Relaxed structures from a DFT study of interstitial Mg in CaF2 (Fm-3m)

They can include metastable forms and reference structures, such as a clean host or a free molecule. Learned potentials proposed many of the starting structures, and made any amorphous part.

A periodic cell (Ca20F40Mg, charge +1, atomic moments summing to 0.5 μB), relaxed in r2SCAN:
61
Lattice="-2.7192 5.4383 8.1575 8.1575 5.4383 2.7192 -8.1575 5.4383 -2.7192" pbc="T T T"
F -4.072 4.168 -1.355
F -6.858 6.836 -1.35
F -4.185 6.887 -1.344
Ca -2.754 2.783 -0.045
Ca -5.47 5.5 0.002
Ca -0.013 10.858 0.037
Ca -0.064 5.582 0.109
Ca -2.809 8.229 0.056
F -4.13 4.117 1.344
F -1.406 4.133 1.308
F 1.297 4.145 1.315
F 4.009 4.126 1.38
F -4.112 6.838 1.384
F -6.795 6.888 1.359
F -1.422 6.874 1.441
F 1.32 6.884 1.389
F -4.153 9.599 1.373
F -1.397 9.573 1.416
F 1.345 9.552 1.39
Ca -2.787 11.014 2.503
Ca -0.031 2.761 2.7
Ca -2.767 5.407 2.706
Ca 2.649 5.501 2.694
Ca -5.439 8.217 2.724
Ca -0.032 8.196 2.751
F -4.177 12.258 3.949
F 4.016 6.888 3.986
F 6.77 6.883 4.03
F -1.361 12.116 4.043
F -1.407 4.019 4.075
F 1.329 4.113 4.058
F -1.363 6.721 4.079
F -4.124 6.761 4.058
F 1.31 6.836 4.094
F -9.531 9.523 4.091
F -6.757 9.577 4.084
F -3.96 9.553 4.116
F 1.305 9.59 4.08
F -1.447 9.489 4.184
Ca -0.004 5.409 5.438
Ca 2.656 8.21 5.411
Mg -2.668 10.482 5.352
Ca -2.748 7.794 5.451
Ca -5.581 11.032 5.455
Ca 0.179 10.999 5.476
Ca -2.783 13.596 5.48
F -4.016 9.492 6.668
F -1.461 9.554 6.692
F -4.137 6.75 6.833
F -1.369 6.759 6.843
F 1.277 6.873 6.789
F 4.022 9.516 6.816
F 1.3 9.558 6.821
F 1.418 12.316 6.827
F -4.262 12.322 6.944
F -1.257 12.268 6.867
Ca -0.069 8.206 8.17
Ca 2.67 10.857 8.192
Ca 0.01 13.666 8.186
F 1.329 12.282 9.497
F 4.039 9.533 9.562

A periodic cell (Ca39F78Mg, charge +2), relaxed in r2SCAN:
118
Lattice="-8.1575 5.4383 8.1575 -8.1575 -8.1575 5.4383 8.1575 5.4383 8.1575" pbc="T T T"
F -1.359 -1.36 1.36
Ca -2.702 -0.024 2.703
F -4.077 -4.08 4.078
F -4.066 -1.355 4.07
F -1.361 -1.36 4.082
F -1.371 1.343 4.059
F 1.351 1.366 4.076
F -4.202 1.483 4.205
Ca -2.702 -2.735 5.44
Ca -5.438 -0.214 5.443
Ca 0.019 -0.019 5.431
Mg -5.438 2.719 5.438
Ca -2.504 2.719 5.438
Ca 2.72 2.718 5.439
Ca -5.439 -5.41 5.456
F -6.673 1.487 6.679
F -4.191 1.473 6.689
F -6.688 3.97 6.684
F -4.204 3.955 6.666
F -6.796 -6.788 6.79
F -6.794 -4.056 6.801
F -4.084 -4.057 6.804
F -1.361 -1.358 6.799
F -6.816 -1.344 6.823
F -4.062 -1.349 6.819
F -1.364 1.341 6.81
F 1.352 1.358 6.792
F -1.373 4.093 6.819
F 1.351 4.072 6.799
F 4.086 4.071 6.802
Ca -8.138 -5.433 8.138
Ca 2.719 5.403 8.148
Ca -5.439 -2.73 8.194
Ca -8.176 -0.018 8.184
Ca -2.705 -0.013 8.178
Ca 0.02 2.712 8.177
Ca -5.439 2.719 8.372
F -9.521 -4.061 9.503
F -6.807 -4.078 9.526
F -4.068 -4.077 9.524
F -9.52 -1.363 9.519
F -6.796 -1.352 9.529
F -4.082 -1.351 9.529
F -1.362 -1.358 9.514
F -6.813 1.347 9.515
F -4.064 1.349 9.515
F 1.364 1.337 9.512
F -9.513 1.362 9.517
F -1.363 1.364 9.517
F -6.812 4.1 9.505
F -4.063 4.101 9.502
F -1.357 4.081 9.516
F 1.361 4.067 9.527
F 4.08 4.067 9.525
Ca -8.138 -2.701 10.885
Ca -2.739 -2.699 10.883
Ca -10.859 0.015 10.876
Ca -5.439 -0.019 10.906
Ca -0.019 0.016 10.874
Ca -8.176 2.721 10.893
Ca -2.7 2.721 10.892
Ca 2.719 2.691 10.859
Ca -0.013 5.417 10.864
Ca -5.438 5.473 10.887
F -12.223 -1.367 12.249
F -9.519 -1.359 12.232
F -1.356 -1.361 12.232
F -9.519 1.36 12.238
F -6.8 1.36 12.237
F -4.077 1.358 12.237
F -1.358 1.36 12.235
F 1.356 1.36 12.238
F -6.794 4.082 12.216
F -4.08 4.082 12.213
F -1.356 4.079 12.242
F 1.348 4.081 12.225
F -4.071 6.804 12.236
F -1.351 6.784 12.217
F -6.796 -1.364 12.26
F -4.081 -1.364 12.259
F 1.471 6.907 12.355
Ca -10.858 -2.695 13.613
Ca -0.012 -2.699 13.608
Ca -8.176 -0.001 13.581
Ca -2.7 -0.003 13.581
Ca -5.438 2.737 13.567
Ca -0.018 2.704 13.599
Ca -2.737 5.418 13.59
Ca -0.215 8.157 13.597
F -12.236 -1.348 14.947
F -6.797 4.071 14.943
F -4.081 4.069 14.946
F -4.067 6.795 14.948
F -9.517 -1.36 14.959
F -6.812 -1.381 14.966
F -4.063 -1.383 14.973
F -1.356 -1.363 14.953
F -9.515 1.357 14.955
F -6.814 1.372 14.963
F -4.065 1.37 14.954
F -1.364 1.353 14.957
F -1.358 4.077 14.957
F -1.349 6.777 14.972
F -1.353 9.53 14.973
Ca -5.438 0 16.101
Ca -10.896 0.007 16.297
Ca -8.177 2.737 16.29
Ca -2.704 2.731 16.294
Ca -5.438 5.448 16.279
Ca -2.738 8.15 16.335
F -9.507 1.38 17.662
F -6.817 4.063 17.652
F -4.063 4.068 17.652
F -4.083 6.776 17.672
F -6.671 1.232 17.797
F -4.189 1.245 17.781
Ca -5.438 2.933 19.03
F -6.81 4.079 20.401

A periodic cell (Ca39F78Mg), relaxed in r2SCAN:
118
Lattice="-8.1575 5.4383 8.1575 -8.1575 -8.1575 5.4383 8.1575 5.4383 8.1575" pbc="T T T"
F -1.393 -1.454 1.378
Mg -2.843 -2.582 2.409
Ca -2.686 0.21 2.745
F -1.162 -1.253 3.98
F -4.092 1.349 4.103
F 1.357 1.348 4.053
F -1.345 1.437 4.112
F -5.3 -2.558 5.274
Ca -5.458 -0.142 5.435
Ca 0.018 0.007 5.449
Ca 2.688 2.719 5.361
Ca -5.468 -5.424 5.451
Ca -2.913 -2.734 5.477
Ca -2.729 2.726 5.462
F 4.05 4.082 6.627
F -1.362 -1.362 6.746
F -6.805 -6.825 6.791
F -4.066 -4.193 6.844
F -6.853 -4.127 6.843
F -6.798 1.341 6.781
F -4.081 1.355 6.787
F -1.334 1.377 6.808
F 1.38 1.372 6.801
F -6.803 4.044 6.783
F -4.087 4.043 6.792
F -1.349 4.077 6.798
F 1.367 4.073 6.79
F -6.899 -1.315 6.875
F -4.009 -1.267 6.903
Ca -5.443 -2.714 8.048
Ca -5.433 2.685 8.126
Ca -8.158 -5.431 8.157
Ca -8.175 0.01 8.163
Ca -2.694 0.035 8.154
Ca 0.032 2.72 8.169
Ca -2.728 5.397 8.163
F 4.297 4.113 9.216
F -6.805 -4.072 9.505
F -4.085 -4.079 9.453
F -9.525 -4.049 9.517
F -6.802 -1.36 9.516
F -4.09 -1.355 9.515
F -1.364 -1.37 9.468
F -9.511 -1.345 9.504
F 1.372 1.327 9.543
F -6.834 1.351 9.515
F -4.091 1.351 9.514
F -1.343 1.362 9.522
F -4.082 4.046 9.509
F -6.789 4.074 9.495
F -1.346 4.065 9.504
F 1.417 4.063 9.531
F -9.672 1.492 9.566
Ca -2.736 -2.701 10.792
Ca -0.028 5.464 10.829
Ca -8.131 -2.733 10.867
Ca -10.883 -0.183 10.9
Ca -0.037 -0.054 10.857
Ca -5.434 -0.031 10.863
Ca -7.995 2.749 10.923
Ca -2.721 2.7 10.873
Ca -5.417 5.438 10.855
Ca 2.493 2.665 11.137
F -12.259 1.088 12.111
F -9.579 1.424 12.144
F -12.241 -1.487 12.236
F -9.499 -1.377 12.238
F -6.801 -1.362 12.23
F -4.074 -1.374 12.225
F -1.378 -1.391 12.211
F -6.791 1.344 12.244
F -4.103 1.344 12.23
F -1.406 1.346 12.228
F -4.071 4.057 12.222
F -1.403 4.055 12.218
F 1.165 4.175 12.201
F -4.074 6.784 12.216
F -1.36 6.785 12.219
F 1.37 6.797 12.209
F 1.185 1.215 12.273
F -6.699 4.081 12.256
Ca -2.718 5.382 13.547
Ca 0.046 8.133 13.537
Ca -5.43 -2.727 13.578
Ca -8.173 0.013 13.58
Ca -2.723 0.001 13.565
Ca -5.415 2.711 13.612
Ca 0.022 2.714 13.624
F -12.235 -1.401 14.936
F -9.531 -1.36 14.922
F -6.808 -1.353 14.92
F -1.325 -1.357 14.909
F -4.092 -1.331 14.949
F -9.529 1.351 14.904
F -6.802 1.356 14.941
F -4.1 6.759 14.884
F -1.335 6.764 14.901
F -1.327 9.531 14.873
F -1.385 1.347 14.956
F -4.079 1.355 14.952
F -6.787 4.087 14.957
F -4.087 4.077 14.961
F -1.391 4.073 14.956
Ca -2.73 8.168 15.944
Ca -10.87 -0.021 16.3
Ca -5.452 -0.009 16.31
Ca -8.179 2.714 16.261
Ca -2.725 2.705 16.297
Ca -5.451 5.45 16.319
F -9.512 1.345 17.638
F -6.803 1.359 17.642
F -4.084 1.358 17.668
F -6.809 4.058 17.652
F -4.096 4.097 17.655
F -4.014 6.96 17.675
Ca -5.461 2.691 19.022
F -6.802 4.025 20.375
Ca -8.145 2.709 21.729

A periodic cell (Ca39F78Mg, charge -2), relaxed in r2SCAN:
118
Lattice="-8.1575 5.4383 8.1575 -8.1575 -8.1575 5.4383 8.1575 5.4383 8.1575" pbc="T T T"
F -1.359 -1.397 1.375
Ca -2.842 0.09 2.685
F -4.09 -4.096 4.07
F -4.102 -1.385 4.093
F -1.42 -1.338 4.057
F -1.358 1.356 4.078
F 1.357 1.389 4.079
F -3.999 1.282 4.312
Ca -5.449 -5.431 5.439
Ca -2.752 -2.683 5.418
Ca -0.054 0.011 5.423
Ca 2.712 2.701 5.424
Ca -5.446 -0.035 5.508
Ca -2.701 2.728 5.472
F -6.81 -6.791 6.793
F -6.727 -4.08 6.814
F -4.059 -4.069 6.804
F -4.087 -1.379 6.814
F -1.373 -1.372 6.789
F -1.369 1.348 6.794
F 1.338 1.315 6.799
F -4.1 1.353 6.797
F 1.342 3.94 6.767
F -6.814 4.072 6.796
F -4.114 4.066 6.83
F -1.378 4.052 6.849
F 4.102 4.081 6.759
F -6.796 -1.368 6.894
F -6.82 1.346 6.856
Ca -8.188 -5.456 8.167
Ca -5.452 -2.739 8.2
Ca -8.193 -0.056 8.22
Ca -2.7 -0.007 8.176
Ca -5.459 2.723 8.196
Ca -0.049 2.691 8.194
Ca 2.714 5.164 8.186
Ca -8.16 5.402 8.177
Ca -2.786 5.358 8.196
F -4.02 1.407 9.274
F -9.527 -4.086 9.539
F -6.825 -4.075 9.526
F -4.088 -4.049 9.535
F -9.547 -1.419 9.5
F -4.088 -1.408 9.477
F -1.319 -1.396 9.47
F -9.548 1.325 9.52
F -6.875 1.344 9.503
F -1.327 1.338 9.492
F 1.366 1.359 9.52
F 4.146 3.911 9.486
F -6.825 4.085 9.505
F -4.11 4.114 9.509
F -1.401 4.038 9.568
F 1.264 4.039 9.554
F -6.789 -1.367 9.684
F 3.031 6.016 10.256
Ca -5.296 0.157 10.747
Ca -10.965 -0.06 10.779
Ca -5.445 5.45 10.841
Ca -8.206 -2.75 10.917
Ca -2.713 -2.634 10.885
Ca -0.02 0.008 10.866
Ca -8.133 2.704 10.917
Ca 2.717 2.722 10.895
Ca 0.009 5.474 10.896
Ca -2.819 2.594 11.023
F -3.117 0.225 11.328
F -5.127 2.324 11.316
F -9.737 -1.44 12.141
F -12.306 -1.37 12.243
F -1.273 -1.438 12.229
F -9.669 1.37 12.162
F -1.104 1.436 12.222
F 1.435 1.358 12.24
F -6.89 4.216 12.191
F -3.997 4.372 12.201
F -4.092 6.89 12.238
F -1.301 4.145 12.256
F 1.377 4.078 12.268
F -1.367 6.843 12.255
F 1.307 6.745 12.397
F -7.24 -1.762 12.879
Ca -5.395 3.011 13.437
Ca -8.641 -0.07 13.521
Ca -2.526 0.046 13.529
F -3.298 2.151 13.55
Ca 0.031 2.76 13.612
Ca -2.676 5.442 13.626
Ca -0.028 8.158 13.634
Mg -5.846 0.06 13.755
F -1.327 -1.444 14.929
F -6.849 4.079 14.94
F -9.656 -1.448 15.01
F -12.266 -1.325 14.952
F -9.543 1.381 14.987
F -1.158 1.372 14.962
F -1.367 4.062 14.98
F -4.099 4.187 14.992
F -4.082 6.828 14.954
F -1.341 6.779 14.979
F -1.372 9.497 14.955
F -7.144 -0.502 15.225
F -5.468 1.594 15.221
F -3.292 0.091 15.721
Ca -2.863 2.479 16.097
Ca -8.128 2.703 16.299
Ca -5.468 5.428 16.313
Ca -2.683 8.121 16.312
Ca -10.909 0.02 16.364
Ca -5.353 -0.118 16.679
F -4.123 4.02 17.63
F -9.537 1.384 17.691
F -6.851 1.354 17.701
F -6.816 4.071 17.669
F -4.116 6.745 17.654
F -4.099 1.395 17.837
Ca -5.469 2.74 19.055
F -6.81 4.082 20.401

A periodic cell (Ca39F78Mg, charge -1, atomic moments summing to 0.3 μB), relaxed in r2SCAN:
118
Lattice="-8.1575 5.4383 8.1575 -8.1575 -8.1575 5.4383 8.1575 5.4383 8.1575" pbc="T T T"
F -1.443 -1.48 1.238
F -0.373 0.37 2.393
Ca -2.649 -0.106 2.638
F -4.059 -4.033 4.062
F -1.404 -1.359 4.141
F -4.093 -1.303 4.085
F 1.472 1.347 4.121
F -3.876 1.481 4.132
F -1.312 1.728 4.391
Ca -5.41 -5.409 5.385
Ca -0.01 0.052 5.381
Ca 2.693 2.732 5.44
Ca -8.128 -8.041 5.53
Ca -2.732 -2.698 5.463
Ca -5.44 0.002 5.455
Ca -2.719 2.729 5.889
F -6.434 -6.881 6.704
F -4.039 -4.055 6.805
F -6.638 -4.019 6.784
F -6.797 -1.329 6.815
F -4.084 -1.343 6.824
F -1.383 -1.329 6.816
F -6.805 1.382 6.796
F 1.323 1.383 6.824
F -6.81 4.092 6.81
F 1.329 4.072 6.807
F 4.038 4.074 6.795
F -4.131 1.33 6.903
F -4.128 4.132 6.868
F -1.358 1.325 6.977
F -1.326 4.099 6.996
Ca -7.902 -5.595 7.934
Ca -5.454 -2.701 8.181
Ca -8.152 0.017 8.162
Ca -5.494 2.725 8.21
Ca -2.726 -0.035 8.251
Ca 0.021 2.707 8.26
Mg -10.673 -5.329 8.582
F -6.874 -4.096 9.516
F -4.118 -4.076 9.514
F -6.806 -1.357 9.541
F -1.375 -1.364 9.543
F -9.519 -1.299 9.517
F -9.531 1.351 9.509
F -6.822 1.353 9.536
F -6.771 4.032 9.518
F 4.051 4.035 9.49
F -4.064 4.078 9.528
F -4.106 -1.362 9.556
F -4.097 1.364 9.553
F -1.372 1.35 9.6
F 1.349 1.351 9.563
F -1.363 4.09 9.595
F 1.354 4.089 9.554
F -9.894 -3.91 9.866
Ca -8.192 -2.723 10.876
Ca -2.759 -2.747 10.895
Ca -10.88 0.027 10.871
Ca -5.457 0.009 10.92
Ca -2.734 2.732 10.913
Ca 2.717 2.739 10.889
Ca -8.193 2.794 10.858
Ca -5.417 5.408 10.9
Ca -0.005 5.437 10.917
Ca -0.035 -0.024 11.016
F -1.474 -1.465 12.194
F -6.842 -1.358 12.236
F -12.21 -1.346 12.227
F -9.536 -1.345 12.233
F -9.539 1.386 12.229
F -6.837 1.376 12.225
F -1.405 1.44 12.23
F 1.387 1.395 12.216
F -4.039 6.819 12.24
F -1.322 6.831 12.241
F 1.417 6.808 12.246
F -4.126 -1.356 12.268
F -4.114 1.377 12.251
F -6.805 4.071 12.252
F -4.076 4.087 12.253
F -1.356 4.104 12.271
F 1.363 4.094 12.266
Ca -5.482 -2.723 13.587
Ca -8.196 0.022 13.573
Ca -2.642 0.038 13.622
Ca -5.478 2.737 13.585
Ca -2.717 5.471 13.575
Ca -0.011 8.195 13.619
Ca -10.867 -2.66 13.662
Ca -0.006 2.636 13.659
F -0.277 -0.211 13.888
F -6.888 -1.355 14.934
F -9.526 1.386 14.948
F -6.874 1.387 14.936
F -4.204 1.423 14.947
F -6.838 4.11 14.943
F -4.13 4.148 14.934
F -1.368 4.168 14.938
F -4.119 6.801 14.938
F -1.367 6.811 14.946
F -1.378 9.499 14.927
F -4.254 -1.447 14.994
F -12.118 -1.326 14.978
F -9.495 -1.334 14.977
Ca -5.572 0.009 16.235
Ca -10.868 0.027 16.321
Ca -8.19 2.759 16.315
Ca -2.742 2.919 16.265
Ca -5.497 5.457 16.322
Ca -2.754 8.126 16.268
F -4.122 1.275 17.595
F -9.538 1.38 17.667
F -6.83 1.373 17.66
F -6.833 4.087 17.666
F -4.128 4.095 17.689
F -4.105 6.784 17.665
Ca -5.456 2.715 19.019
F -6.737 4.051 20.323

A periodic cell (Ca39F78Mg, charge +1, atomic moments summing to 0.5 μB), relaxed in r2SCAN:
118
Lattice="-8.1575 5.4383 8.1575 -8.1575 -8.1575 5.4383 8.1575 5.4383 8.1575" pbc="T T T"
F -1.341 -1.358 1.345
Ca -2.688 -0.02 2.69
F -3.975 1.389 3.975
F -4.078 -4.032 4.078
F -1.351 -1.357 4.077
F -4.078 -1.31 4.083
F -1.297 1.336 4.063
F 1.373 1.362 4.063
Ca -2.725 -2.684 5.444
Ca 0.038 -0.02 5.426
Ca -5.439 0.064 5.442
Ca -2.555 2.636 5.436
Ca 2.72 2.73 5.412
Mg -5.439 3.246 5.438
Ca -5.438 -5.351 5.49
F -6.717 4.141 6.696
F -4.178 4.14 6.717
F -6.791 -6.787 6.783
F -6.801 -4.036 6.806
F -4.077 -4.038 6.808
F -1.346 -1.361 6.805
F -6.8 -1.315 6.802
F -4.077 -1.315 6.798
F -1.296 1.328 6.806
F 1.365 1.374 6.778
F -1.394 4.073 6.801
F 1.346 4.074 6.78
F 4.091 4.073 6.783
F -6.901 1.39 6.906
F -3.975 1.385 6.908
Ca -8.136 -5.429 8.139
Ca 2.717 5.408 8.122
Ca -5.437 -2.684 8.163
Ca -8.184 -0.022 8.189
Ca -2.692 -0.025 8.19
Ca 0.013 2.727 8.162
Ca -5.436 2.634 8.325
F -9.538 -4.089 9.508
F -6.809 -4.068 9.512
F -4.066 -4.069 9.509
F -9.535 -1.367 9.535
F -6.803 -1.361 9.525
F -4.074 -1.36 9.526
F -1.34 -1.366 9.532
F -9.506 1.383 9.515
F -1.369 1.382 9.515
F 1.363 1.386 9.518
F -6.8 4.076 9.482
F -4.077 4.075 9.494
F -1.378 4.08 9.501
F 1.354 4.082 9.51
F 4.084 4.085 9.507
F -6.807 1.332 9.592
F -4.069 1.332 9.589
Ca -0.03 5.417 10.846
Ca -8.159 -2.713 10.878
Ca -2.718 -2.713 10.873
Ca -5.438 -0.029 10.918
Ca -10.83 0.075 10.881
Ca -0.046 0.076 10.882
Ca -8.159 2.726 10.896
Ca -2.717 2.724 10.897
Ca 2.719 2.761 10.885
Ca -5.44 5.456 10.868
F 1.252 6.826 12.139
F -9.528 -1.356 12.23
F -6.809 -1.367 12.234
F -4.066 -1.369 12.231
F -1.352 -1.356 12.231
F -9.513 1.382 12.248
F -1.364 1.381 12.246
F 1.359 1.407 12.239
F -6.784 4.073 12.218
F -4.092 4.074 12.219
F -1.369 4.081 12.238
F 1.358 4.128 12.239
F -4.091 6.8 12.22
F -1.425 6.772 12.218
F -12.211 -1.253 12.265
F 1.335 -1.25 12.263
F -6.796 1.358 12.272
F -4.081 1.356 12.275
Ca -10.875 -2.7 13.6
Ca -0.003 -2.7 13.597
Ca -8.179 0.001 13.586
Ca -2.699 0.003 13.588
Ca -5.436 2.719 13.599
Ca 0.004 2.754 13.601
Ca -2.758 5.416 13.587
Ca -0.166 8.073 13.597
F -9.532 -1.353 14.949
F -6.812 -1.388 14.893
F -4.067 -1.389 14.893
F -1.346 -1.353 14.945
F -12.243 -1.348 14.941
F -4.083 6.812 14.933
F -6.806 1.345 14.986
F -4.072 1.346 14.993
F -9.518 1.37 14.955
F -1.359 1.369 14.959
F -6.787 4.071 14.951
F -4.09 4.07 14.959
F -1.371 4.077 14.962
F -1.424 6.765 14.966
F -1.334 9.512 14.956
Ca -5.441 -0.088 16.153
Ca -10.896 0.013 16.297
Ca -8.163 2.729 16.303
Ca -2.712 2.73 16.305
Ca -5.439 5.51 16.259
Ca -2.733 8.164 16.321
F -6.83 4.179 17.641
F -4.049 4.181 17.639
F -9.486 1.349 17.668
F -4.084 6.825 17.679
F -6.695 1.418 17.754
F -4.161 1.421 17.776
Ca -5.438 3.177 19.029

A periodic cell (Ca39F78Mg, charge +2), relaxed in r2SCAN:
118
Lattice="-8.1575 5.4383 8.1575 -8.1575 -8.1575 5.4383 8.1575 5.4383 8.1575" pbc="T T T"
F -1.373 -1.349 1.374
Ca -2.717 0.006 2.722
F -4.085 -4.089 4.095
F -4.087 -1.367 4.107
F -1.381 -1.346 4.1
F -4.065 1.388 4.123
F -1.359 1.366 4.08
F 1.363 1.366 4.083
Ca -5.467 0.021 5.247
Ca -5.436 -5.473 5.421
Ca 0.017 0.011 5.43
Ca -2.677 2.767 5.393
Ca -2.725 -2.731 5.452
Ca 2.716 2.698 5.481
F -6.802 -6.802 6.802
F -6.819 -4.051 6.781
F -4.076 -4.111 6.8
F -1.34 -1.372 6.792
F -6.792 1.352 6.801
F -1.401 1.389 6.779
F 1.334 1.361 6.813
F -4.06 4.031 6.765
F -6.813 4.108 6.781
F -1.349 4.088 6.79
F 1.367 4.09 6.814
F 4.075 4.079 6.822
F -4.125 -1.32 6.923
F -6.599 -1.152 7.01
F -4.288 1.153 6.998
Ca -8.354 0.021 8.14
Ca -5.463 2.91 8.134
Ca -8.172 -5.457 8.158
Ca -5.436 -2.959 8.176
Mg -5.378 -0.06 8.216
Ca -2.481 -0.007 8.169
Ca 0.02 2.743 8.167
Ca 2.715 5.416 8.2
F -6.592 1.148 9.305
F -4.2 -1.24 9.41
F -9.501 -4.06 9.505
F -6.811 -4.103 9.543
F -9.508 -1.358 9.52
F -1.367 -1.39 9.543
F -6.69 -1.323 9.483
F -4.12 1.247 9.468
F -9.469 1.387 9.545
F -1.335 1.368 9.532
F 1.367 1.354 9.522
F -6.828 4.036 9.535
F -4.087 4.065 9.513
F -1.373 4.071 9.506
F -4.057 -4.074 9.553
F 1.356 4.072 9.557
F 4.07 4.076 9.55
Ca -2.694 -2.752 10.915
Ca -8.154 -2.718 10.891
Ca -10.888 -0.002 10.899
Ca 0.023 -0.015 10.896
Ca -2.723 2.721 10.875
Ca 2.719 2.686 10.881
Ca -8.209 2.768 10.927
Ca -0.028 5.432 10.862
Ca -5.441 5.453 10.892
Ca -5.435 -0.01 11.117
F -12.238 -1.39 12.232
F -9.513 -1.352 12.231
F -4.06 -1.385 12.243
F -1.362 -1.362 12.246
F -1.373 1.343 12.225
F 1.354 1.344 12.246
F -6.826 1.388 12.194
F -6.809 4.09 12.242
F -4.089 4.08 12.221
F -1.378 4.062 12.224
F -4.087 6.81 12.242
F -1.358 6.784 12.239
F 1.343 6.805 12.201
F -6.812 -1.367 12.268
F -9.534 1.373 12.255
F -4.074 1.373 12.256
F 1.328 4.053 12.285
Ca -10.863 -2.714 13.59
Ca -0.021 -2.706 13.6
Ca -8.187 0.002 13.616
Ca -2.707 -0.007 13.621
Ca -0.046 2.671 13.553
Ca -5.438 2.755 13.611
Ca -2.741 5.439 13.573
Ca -0.013 8.165 13.581
F -6.8 1.363 14.925
F -4.081 1.367 14.944
F -1.312 4.061 14.922
F -1.399 6.811 14.949
F -12.236 -1.376 14.954
F -9.525 -1.366 14.955
F -6.807 -1.359 14.954
F -4.083 -1.359 14.976
F -1.363 -1.361 14.964
F -9.528 1.359 14.969
F -1.363 1.352 14.956
F -6.795 4.086 14.96
F -4.058 4.085 14.954
F -4.086 6.794 14.966
F -1.357 9.509 14.967
Ca -10.859 -0.027 16.323
Ca -5.443 0.022 16.288
Ca -8.136 2.693 16.314
Ca -2.728 2.713 16.305
Ca -5.436 5.438 16.322
Ca -2.741 8.175 16.331
F -6.791 1.35 17.665
F -9.517 1.353 17.681
F -4.072 1.364 17.659
F -6.806 4.074 17.671
F -4.066 4.083 17.668
F -4.058 6.795 17.688
Ca -5.438 2.731 18.999
F -6.793 4.067 20.393

A periodic cell (Ca39F78Mg, charge +2), relaxed in r2SCAN:
118
Lattice="-8.1575 5.4383 8.1575 -8.1575 -8.1575 5.4383 8.1575 5.4383 8.1575" pbc="T T T"
F -1.435 -1.456 1.415
Mg -2.705 -2.737 2.683
Ca -2.729 0.209 2.727
F -3.897 -3.89 3.904
F -1.547 -1.544 3.887
F -4.037 -1.4 4.02
F -1.341 1.329 4.105
F -4.085 1.388 4.087
F 1.366 1.365 4.086
Ca -5.441 0.016 5.444
Ca 2.71 2.725 5.425
Ca -5.475 -5.474 5.483
Ca 0.042 0.045 5.483
Ca -2.718 2.75 5.462
Ca -2.723 -2.71 5.64
F -6.809 -6.81 6.813
F -6.8 -4.081 6.807
F -4.1 -4.094 6.771
F -6.79 -1.365 6.795
F -4.085 -1.341 6.807
F -1.337 -1.327 6.761
F -6.788 1.357 6.793
F -4.071 1.371 6.791
F -1.349 1.379 6.801
F 1.375 1.372 6.816
F -6.801 4.072 6.804
F -4.073 4.11 6.806
F -1.36 4.094 6.809
F 1.366 4.082 6.798
F 4.065 4.101 6.816
Ca -8.126 -0.029 8.134
Ca -5.416 2.724 8.138
Ca -8.144 -5.428 8.165
Ca -5.452 -2.718 8.173
Ca -2.716 0.039 8.169
Ca -0.01 2.733 8.15
Ca -2.716 5.426 8.199
F -9.512 -4.086 9.521
F -6.796 -4.08 9.521
F -4.075 -4.075 9.514
F -9.495 -1.352 9.504
F -6.792 -1.361 9.521
F -4.071 -1.353 9.503
F -1.356 -1.35 9.488
F -6.809 1.34 9.496
F -4.084 1.368 9.516
F -1.349 1.368 9.523
F 1.369 1.356 9.513
F -6.787 4.091 9.51
F -4.08 4.077 9.529
F -1.341 4.084 9.527
F 1.388 4.111 9.506
F -9.648 1.497 9.66
F 4.24 3.92 9.679
Ca -2.713 -2.695 10.845
Ca -8.137 -2.737 10.88
Ca -10.864 -0.22 10.885
Ca -5.413 -0.015 10.871
Ca -0.011 -0.018 10.876
Ca -7.935 2.712 10.879
Ca -2.715 2.719 10.88
Ca 2.51 2.733 10.892
Ca -5.419 5.453 10.891
Ca -0.019 5.465 10.883
F -4.073 -1.361 12.225
F -1.361 -1.369 12.229
F -6.801 -1.35 12.233
F -6.778 1.349 12.25
F -9.575 1.418 12.153
F -4.074 1.36 12.236
F -1.338 1.357 12.233
F -4.096 4.072 12.242
F -1.362 4.073 12.239
F 1.367 6.799 12.229
F -9.501 -1.372 12.258
F -12.255 -1.324 12.27
F 1.395 1.338 12.264
F -6.833 4.099 12.269
F 1.339 4.093 12.254
F -4.073 6.797 12.254
F -1.36 6.798 12.257
Ca -5.465 -2.684 13.564
Ca -8.15 -0.001 13.61
Ca -2.714 0.009 13.565
Ca -5.415 2.716 13.624
Ca -0.019 2.712 13.617
Ca -2.717 5.404 13.584
Ca 0.025 8.156 13.576
F -4.101 -1.385 14.934
F -1.351 -1.366 14.944
F -6.804 -1.348 14.95
F -4.084 6.781 14.948
F -1.344 9.527 14.932
F -12.239 -1.356 14.971
F -9.523 -1.344 14.966
F -4.072 1.337 14.954
F -1.364 1.338 14.959
F -9.51 1.362 14.959
F -6.804 1.372 14.955
F -6.783 4.093 14.967
F -4.069 4.071 14.972
F -1.354 4.067 14.962
F -1.334 6.771 14.975
Ca -2.711 8.158 16.086
Ca -10.875 -0.013 16.34
Ca -5.457 0.021 16.313
Ca -8.135 2.728 16.329
Ca -2.716 2.691 16.301
Ca -5.433 5.429 16.318
F -9.512 1.364 17.67
F -6.795 1.366 17.674
F -4.081 1.366 17.681
F -6.789 4.086 17.687
F -4.082 4.072 17.673
F -3.977 6.88 17.748
Ca -5.458 2.706 19.041
F -6.803 4.072 20.405
Ca -8.153 2.72 21.742
